Computed properties of Y2ZnAl (Imm2)

Y2ZnAl was modelled from Y2ZnAl (Fm-3m) by relaxing it anew from a structure of space group Imm2.

We optimised the atoms and lattice with plane-wave r2SCAN in our DFT code, keeping the symmetry. For comparison we relaxed it with PBEsol (our DFT code).

Computing times, on virtual CPUs of a shared AMD EPYC server
Method | k-points | One run
r2SCAN (our DFT code) | 11×11×11 | 85 s on 1 CPU
PBEsol (our DFT code) | 11×11×11 | 65 s on 1 CPU
SCAN (VASP) | 11×11×11 | not given
HSE06 (our DFT code) | 9×9×9 | 48 s on 6 CPUs
One run is the wall time to compute the 4-atom cell from scratch, at fixed geometry with those k-points, plus any analysis of its bands, orbitals and charges, which differs between methods.

The plasma energy is the unscreened one, from the bands' slopes on the Fermi surface, which was sampled on a fine grid of its own, and not on the k-mesh. It is not the plasmon's energy, which is shifted by transitions between bands. Among metals that have been measured, Drude fits to optical data mostly come within 10% of such values for simple and noble metals. They are up to about 40% lower for transition metals and their compounds, and lower still for strongly correlated ones. The mean over directions is a root mean square. The product ρλ of resistivity and mean free path follows from the Fermi surface alone, which was sampled on a fine grid of its own, and not on the k-mesh. It assumes one mean free path λ for all electrons, and gives neither ρ nor λ by itself. The smaller it is, the less resistivity a thin film's or wire's surfaces add. As a guide to real films it is rough: among metals that have been measured, fits to resistivity against thickness match it for some, and are larger for most, at times tenfold. The mean over directions is a harmonic one.

Property | r2SCAN | PBEsol
Formation energy (eV/atom) | −0.369 | −0.335
Volume per atom (Å³) | 23.13 | 22.30
Drude plasma energy (mean over directions), in eV | 3.14 | 3.22
Resistivity times mean free path, ρλ (mean over directions), in 10⁻¹⁶ Ω m² | 19.8 | 17.2

It has no band gap in r2SCAN, and the states at the Fermi level are mainly Y d. It has none in HSE06 either.

At 0 K, PBEsol finds an imaginary vibration in a supercell of 256 atoms, which may only come from too few k-points. In r2SCAN another structure, of space group P4/mmm, lies 81 meV/atom lower.

The crystal is orthorhombic (Imm2). Its primitive cell in extended XYZ format, in Å:
4
Lattice="-3.6146 0 0 0 4.8752 0 1.8073 -2.4376 -5.2504" pbc="T T T"
Al 0 2.438 -2.271
Zn -1.807 2.438 -0.415
Y -1.807 2.438 -5.24
Y -1.807 0 -2.884